Relaxed structures: Ga5PAs2Sb2

In Ga5PAs2Sb2, every Ga atom was replaced by Al or In. Each began in the structure of Ga5PAs2Sb2, and the atoms and the lattice relaxed within its symmetry.

Ga5PAs2Sb2 (R3m), relaxed in LDA (VASP):
{"group": "R3m", "cell": {"a": 4.069, "c": 49.832}, "sites": [["As", "3a", 0, 0, 0.0458], ["As", "3a", 0, 0, 0.2543], ["Ga", "3a", 0, 0, 0.2058], ["Ga", "3a", 0, 0, 0.3944], ["Ga", "3a", 0, 0, 0.6031], ["Ga", "3a", 0, 0, 0.8003], ["Ga", "3a", 0, 0, 0.9968], ["P", "3a", 0, 0, 0.6501], ["Sb", "3a", 0, 0, 0.447], ["Sb", "3a", 0, 0, 0.8524]]}

Al5PAs2Sb2 (R3m), relaxed in r2SCAN (VASP) (doubtful: two programs disagree under PBEsol):
{"group": "R3m", "cell": {"a": 4.126, "c": 50.697}, "sites": [["Al", "3a", 0, 0, 0.003], ["Al", "3a", 0, 0, 0.1998], ["Al", "3a", 0, 0, 0.3968], ["Al", "3a", 0, 0, 0.6059], ["Al", "3a", 0, 0, 0.7939], ["As", "3a", 0, 0, 0.7454], ["As", "3a", 0, 0, 0.9544], ["P", "3a", 0, 0, 0.3499], ["Sb", "3a", 0, 0, 0.1475], ["Sb", "3a", 0, 0, 0.5534]]}

Al5PAs2Sb2 (R3m), relaxed in PBEsol (Quantum ESPRESSO) (doubtful: two programs disagree under PBEsol):
{"group": "R3m", "cell": {"a": 4.117, "c": 50.563}, "sites": [["Al", "3a", 0, 0, 0.206], ["Al", "3a", 0, 0, 0.3942], ["Al", "3a", 0, 0, 0.6032], ["Al", "3a", 0, 0, 0.8002], ["Al", "3a", 0, 0, 0.9969], ["As", "3a", 0, 0, 0.0456], ["As", "3a", 0, 0, 0.2546], ["P", "3a", 0, 0, 0.6502], ["Sb", "3a", 0, 0, 0.4466], ["Sb", "3a", 0, 0, 0.8524]]}

Al5PAs2Sb2 (R3m), relaxed in LDA (VASP):
{"group": "R3m", "cell": {"a": 4.098, "c": 50.343}, "sites": [["Al", "3a", 0, 0, 0.2061], ["Al", "3a", 0, 0, 0.3941], ["Al", "3a", 0, 0, 0.6032], ["Al", "3a", 0, 0, 0.8002], ["Al", "3a", 0, 0, 0.9969], ["As", "3a", 0, 0, 0.0456], ["As", "3a", 0, 0, 0.2547], ["P", "3a", 0, 0, 0.6502], ["Sb", "3a", 0, 0, 0.4465], ["Sb", "3a", 0, 0, 0.8525]]}

In5PAs2Sb2 (R3m), relaxed in r2SCAN (VASP):
{"group": "R3m", "cell": {"a": 4.418, "c": 54.214}, "sites": [["As", "3a", 0, 0, 0.7459], ["As", "3a", 0, 0, 0.9539], ["In", "3a", 0, 0, 0.0029], ["In", "3a", 0, 0, 0.1997], ["In", "3a", 0, 0, 0.3972], ["In", "3a", 0, 0, 0.6052], ["In", "3a", 0, 0, 0.7946], ["P", "3a", 0, 0, 0.3498], ["Sb", "3a", 0, 0, 0.1478], ["Sb", "3a", 0, 0, 0.5529]]}

In5PAs2Sb2 (R3m), relaxed in PBEsol (Quantum ESPRESSO):
{"group": "R3m", "cell": {"a": 4.395, "c": 53.902}, "sites": [["As", "3a", 0, 0, 0.046], ["As", "3a", 0, 0, 0.2543], ["In", "3a", 0, 0, 0.2057], ["In", "3a", 0, 0, 0.3945], ["In", "3a", 0, 0, 0.603], ["In", "3a", 0, 0, 0.8003], ["In", "3a", 0, 0, 0.9968], ["P", "3a", 0, 0, 0.6504], ["Sb", "3a", 0, 0, 0.4469], ["Sb", "3a", 0, 0, 0.8521]]}

In5PAs2Sb2 (R3m), relaxed in LDA (VASP):
{"group": "R3m", "cell": {"a": 4.36, "c": 53.464}, "sites": [["As", "3a", 0, 0, 0.046], ["As", "3a", 0, 0, 0.2543], ["In", "3a", 0, 0, 0.2056], ["In", "3a", 0, 0, 0.3945], ["In", "3a", 0, 0, 0.603], ["In", "3a", 0, 0, 0.8003], ["In", "3a", 0, 0, 0.9969], ["P", "3a", 0, 0, 0.6504], ["Sb", "3a", 0, 0, 0.4469], ["Sb", "3a", 0, 0, 0.8521]]}

Al5PAs2Sb2 (R3m), held on the lattice of Ga5PAs2Sb2, relaxed in r2SCAN (VASP):
{"group": "R3m", "cell": {"a": 4.114, "c": 50.382}, "sites": [["Al", "3a", 0, 0, 0.2061], ["Al", "3a", 0, 0, 0.394], ["Al", "3a", 0, 0, 0.6032], ["Al", "3a", 0, 0, 0.8001], ["Al", "3a", 0, 0, 0.9969], ["As", "3a", 0, 0, 0.0456], ["As", "3a", 0, 0, 0.2547], ["P", "3a", 0, 0, 0.6501], ["Sb", "3a", 0, 0, 0.4466], ["Sb", "3a", 0, 0, 0.8525]]}

Al5PAs2Sb2 (R3m), held on the lattice of Ga5PAs2Sb2, relaxed in PBEsol (Quantum ESPRESSO):
{"group": "R3m", "cell": {"a": 4.103, "c": 50.244}, "sites": [["Al", "3a", 0, 0, 0.0032], ["Al", "3a", 0, 0, 0.1999], ["Al", "3a", 0, 0, 0.3968], ["Al", "3a", 0, 0, 0.6059], ["Al", "3a", 0, 0, 0.794], ["As", "3a", 0, 0, 0.7453], ["As", "3a", 0, 0, 0.9543], ["P", "3a", 0, 0, 0.3497], ["Sb", "3a", 0, 0, 0.1476], ["Sb", "3a", 0, 0, 0.5534]]}

Al5PAs2Sb2 (R3m), held on the lattice of Ga5PAs2Sb2, relaxed in LDA (VASP):
{"group": "R3m", "cell": {"a": 4.069, "c": 49.832}, "sites": [["Al", "3a", 0, 0, 0.2062], ["Al", "3a", 0, 0, 0.3939], ["Al", "3a", 0, 0, 0.6032], ["Al", "3a", 0, 0, 0.8001], ["Al", "3a", 0, 0, 0.9968], ["As", "3a", 0, 0, 0.0456], ["As", "3a", 0, 0, 0.2548], ["P", "3a", 0, 0, 0.6503], ["Sb", "3a", 0, 0, 0.4464], ["Sb", "3a", 0, 0, 0.8525]]}
